Relaxed structures: Au4InSn2

In Au4InSn2, one In atom in 4 was replaced by Mg, Zn or Hg. All runs used one cell of 28 atoms, in which the atoms and the lattice relaxed.

Au4InSn2 (Pbam), relaxed in r2SCAN+rVV10:
{"group": "Pbam", "cell": {"a": 7.571, "b": 10.283, "c": 4.014}, "sites": [["Au", "4g", 0.119, 0.2606, 0], ["Au", "4h", 0.2465, 0.9323, 0.5], ["In", "2a", 0, 0, 0], ["Sn", "4h", 0.123, 0.6748, 0.5]]}

Mg substituting for In in Au4InSn2 (Pbam), 1 in 4, relaxed in r2SCAN:
{"group": "C2/m", "cell": {"a": 15.243, "b": 8.16, "c": 10.212, "beta": 90.25}, "sites": [["Au", "4i", 0.0573, 0, 0.7392], ["Au", "4i", 0.0635, 0.5, 0.7296], ["Au", "4i", 0.1894, 0.5, 0.2431], ["Au", "4i", 0.1937, 0, 0.2184], ["Au", "8j", 0.1211, 0.2526, 0.0624], ["Au", "8j", 0.1271, 0.2459, 0.5608], ["In", "2b", 0, 0.5, 0], ["In", "4i", 0.2483, 0, 0.4893], ["Mg", "2a", 0, 0, 0], ["Sn", "8j", 0.0588, 0.2532, 0.3176], ["Sn", "8j", 0.188, 0.2417, 0.82]]}

Mg substituting for In in Au4InSn2 (Pbam), 1 in 4, relaxed in PBEsol:
{"group": "C2/m", "cell": {"a": 14.674, "b": 8.328, "c": 10.073, "beta": 90.51}, "sites": [["Au", "4i", 0.0672, 0, 0.7375], ["Au", "4i", 0.0731, 0.5, 0.7335], ["Au", "4i", 0.1801, 0, 0.2211], ["Au", "4i", 0.1805, 0.5, 0.2437], ["Au", "8j", 0.1177, 0.2535, 0.0614], ["Au", "8j", 0.1303, 0.2485, 0.562], ["In", "2b", 0, 0.5, 0], ["In", "4i", 0.2473, 0, 0.4898], ["Mg", "2a", 0, 0, 0], ["Sn", "8j", 0.0521, 0.252, 0.32], ["Sn", "8j", 0.1967, 0.2444, 0.823]]}

Mg substituting for In in Au4InSn2 (Pbam), 1 in 4, relaxed in r2SCAN+rVV10:
{"group": "C2/m", "cell": {"a": 15.067, "b": 8.118, "c": 10.172, "beta": 90.25}, "sites": [["Au", "4i", 0.0595, 0, 0.7412], ["Au", "4i", 0.0653, 0.5, 0.7326], ["Au", "4i", 0.1878, 0.5, 0.2456], ["Au", "4i", 0.1903, 0, 0.2225], ["Au", "8j", 0.1214, 0.2536, 0.0634], ["Au", "8j", 0.1271, 0.2462, 0.5621], ["In", "2b", 0, 0.5, 0], ["In", "4i", 0.2483, 0, 0.4897], ["Mg", "2a", 0, 0, 0], ["Sn", "8j", 0.0577, 0.2525, 0.3193], ["Sn", "8j", 0.1896, 0.2428, 0.8216]]}

Zn substituting for In in Au4InSn2 (Pbam), 1 in 4, relaxed in r2SCAN:
{"group": "C2/m", "cell": {"a": 15.224, "b": 8.097, "c": 10.169, "beta": 90.37}, "sites": [["Au", "4i", 0.0577, 0, 0.7557], ["Au", "4i", 0.0646, 0.5, 0.7344], ["Au", "4i", 0.1818, 0.5, 0.229], ["Au", "4i", 0.191, 0, 0.2379], ["Au", "8j", 0.1149, 0.2354, 0.0614], ["Au", "8j", 0.1266, 0.2371, 0.5676], ["In", "2b", 0, 0.5, 0], ["In", "4i", 0.2427, 0.5, 0.4972], ["Sn", "8j", 0.0574, 0.2514, 0.3227], ["Sn", "8j", 0.1938, 0.2445, 0.8247], ["Zn", "2a", 0, 0, 0]]}

Zn substituting for In in Au4InSn2 (Pbam), 1 in 4, relaxed in PBEsol:
{"group": "C2/m", "cell": {"a": 14.571, "b": 8.328, "c": 9.978, "beta": 91.34}, "sites": [["Au", "4i", 0.0687, 0, 0.7594], ["Au", "4i", 0.0793, 0.5, 0.732], ["Au", "4i", 0.1679, 0.5, 0.2249], ["Au", "4i", 0.1786, 0, 0.2401], ["Au", "8j", 0.1093, 0.2353, 0.0565], ["Au", "8j", 0.1318, 0.2306, 0.5668], ["In", "2b", 0, 0.5, 0], ["In", "4i", 0.2362, 0.5, 0.4967], ["Sn", "8j", 0.0491, 0.2516, 0.3229], ["Sn", "8j", 0.2048, 0.2453, 0.8279], ["Zn", "2a", 0, 0, 0]]}

Zn substituting for In in Au4InSn2 (Pbam), 1 in 4, relaxed in r2SCAN+rVV10:
{"group": "C2/m", "cell": {"a": 15.089, "b": 8.064, "c": 10.075, "beta": 90.52}, "sites": [["Au", "4i", 0.061, 0, 0.7589], ["Au", "4i", 0.0686, 0.5, 0.7345], ["Au", "4i", 0.1781, 0.5, 0.2278], ["Au", "4i", 0.1873, 0, 0.2431], ["Au", "8j", 0.1143, 0.2341, 0.0603], ["Au", "8j", 0.1277, 0.2328, 0.5671], ["In", "2b", 0, 0.5, 0], ["In", "4i", 0.2392, 0.5, 0.4957], ["Sn", "8j", 0.0545, 0.2515, 0.323], ["Sn", "8j", 0.1972, 0.246, 0.8253], ["Zn", "2a", 0, 0, 0]]}

Zn substituting for In in Au4InSn2 (Pbam), 1 in 4, relaxed in HSE06 (doubtful: it relaxed to a cell whose proportions differ from the given one's by over 8%):
{"group": "C2/m", "cell": {"a": 14.671, "b": 8.438, "c": 10.1, "beta": 91.23}, "sites": [["Au", "4i", 0.0635, 0, 0.7541], ["Au", "4i", 0.0778, 0.5, 0.7281], ["Au", "4i", 0.1718, 0.5, 0.225], ["Au", "4i", 0.1838, 0, 0.2343], ["Au", "8j", 0.1109, 0.237, 0.0577], ["Au", "8j", 0.1301, 0.2311, 0.5654], ["In", "2b", 0, 0.5, 0], ["In", "4i", 0.2373, 0.5, 0.4977], ["Sn", "8j", 0.0512, 0.2548, 0.3215], ["Sn", "8j", 0.2011, 0.2424, 0.8265], ["Zn", "2a", 0, 0, 0]]}

Hg substituting for In in Au4InSn2 (Pbam), 1 in 4, relaxed in r2SCAN:
{"group": "C2/m", "cell": {"a": 15.2, "b": 8.101, "c": 10.34, "beta": 90.35}, "sites": [["Au", "4i", 0.0564, 0.5, 0.7372], ["Au", "4i", 0.0585, 0, 0.7367], ["Au", "4i", 0.1922, 0, 0.2381], ["Au", "4i", 0.1932, 0.5, 0.2382], ["Au", "8j", 0.1248, 0.2522, 0.0682], ["Au", "8j", 0.126, 0.2498, 0.568], ["Hg", "2a", 0, 0, 0], ["In", "2b", 0, 0.5, 0], ["In", "4i", 0.249, 0.5, 0.4996], ["Sn", "8j", 0.0631, 0.2482, 0.3241], ["Sn", "8j", 0.1868, 0.2518, 0.8253]]}

Hg substituting for In in Au4InSn2 (Pbam), 1 in 4, relaxed in PBEsol:
{"group": "C2/m", "cell": {"a": 14.8, "b": 8.109, "c": 10.301, "beta": 90.35}, "sites": [["Au", "4i", 0.0613, 0.5, 0.7396], ["Au", "4i", 0.0627, 0, 0.7418], ["Au", "4i", 0.1874, 0.5, 0.2396], ["Au", "4i", 0.1884, 0, 0.2413], ["Au", "8j", 0.1229, 0.25, 0.0713], ["Au", "8j", 0.1271, 0.2482, 0.5716], ["Hg", "2a", 0, 0, 0], ["In", "2b", 0, 0.5, 0], ["In", "4i", 0.2481, 0.5, 0.4989], ["Sn", "8j", 0.0608, 0.2486, 0.3286], ["Sn", "8j", 0.1894, 0.2509, 0.8298]]}

Hg substituting for In in Au4InSn2 (Pbam), 1 in 4, relaxed in r2SCAN+rVV10:
{"group": "C2/m", "cell": {"a": 15.032, "b": 8.052, "c": 10.304, "beta": 90.32}, "sites": [["Au", "4i", 0.0578, 0.5, 0.7388], ["Au", "4i", 0.0599, 0, 0.7392], ["Au", "4i", 0.191, 0, 0.2397], ["Au", "4i", 0.1916, 0.5, 0.2397], ["Au", "8j", 0.1244, 0.2517, 0.0692], ["Au", "8j", 0.1261, 0.2494, 0.5691], ["Hg", "2a", 0, 0, 0], ["In", "2b", 0, 0.5, 0], ["In", "4i", 0.2489, 0.5, 0.4996], ["Sn", "8j", 0.0624, 0.2482, 0.3258], ["Sn", "8j", 0.1875, 0.2516, 0.8269]]}

Hg substituting for In in Au4InSn2 (Pbam), 1 in 4, relaxed in HSE06:
{"group": "C2/m", "cell": {"a": 14.908, "b": 8.244, "c": 10.387, "beta": 90.28}, "sites": [["Au", "4i", 0.0584, 0.5, 0.7379], ["Au", "4i", 0.0606, 0, 0.7392], ["Au", "4i", 0.1902, 0, 0.239], ["Au", "4i", 0.1907, 0.5, 0.239], ["Au", "8j", 0.1249, 0.2518, 0.0703], ["Au", "8j", 0.1253, 0.2486, 0.5703], ["Hg", "2a", 0, 0, 0], ["In", "2b", 0, 0.5, 0], ["In", "4i", 0.2483, 0.5, 0.4997], ["Sn", "8j", 0.0627, 0.2486, 0.3265], ["Sn", "8j", 0.1873, 0.2519, 0.8275]]}
